Relaxed structures: SiO2

The crystal structure of SiO2 at 9 GPa was changed from P3121 to P3221, rutile, P6222 or anatase. The composition was held, and the atoms and the lattice relaxed at 9 GPa within each structure's symmetry.

SiO2 (P3121), at 9 GPa, relaxed in PBEsol (VASP):
{"group": "P3_121", "cell": {"a": 4.627, "c": 5.239}, "sites": [["O", "6c", 0.0908, 0.6956, 0.4251], ["Si", "3a", 0, 0.4456, "2/3"]]}

SiO2 (P3221), at 9 GPa, relaxed in PBEsol (VASP):
{"group": "P3_221", "cell": {"a": 4.627, "c": 5.238}, "sites": [["O", "6c", 0.0909, 0.6956, 0.5749], ["Si", "3a", 0, 0.4456, "1/3"]]}

SiO2 (P42/mnm), at 9 GPa, relaxed in PBEsol (VASP):
{"group": "P4_2/mnm", "cell": {"a": 4.146, "c": 2.667}, "sites": [["O", "4f", 0.1952, 0.8048, 0.5], ["Si", "2a", 0, 0, 0]]}

SiO2 (P6222), at 9 GPa, relaxed in PBEsol (VASP):
{"group": "P6_222", "cell": {"a": 4.954, "c": 5.512}, "sites": [["O", "6j", 0.2022, 0.4044, 0.5], ["Si", "3c", 0, 0.5, "2/3"]]}

SiO2 (I41/amd), at 9 GPa, relaxed in PBEsol (VASP):
{"group": "I4_1/amd", "origin": 2, "cell": {"a": 3.467, "c": 8.332}, "sites": [["O", "8e", 0, 0.25, 0.0855], ["Si", "4a", 0, 0.25, 0.875]]}
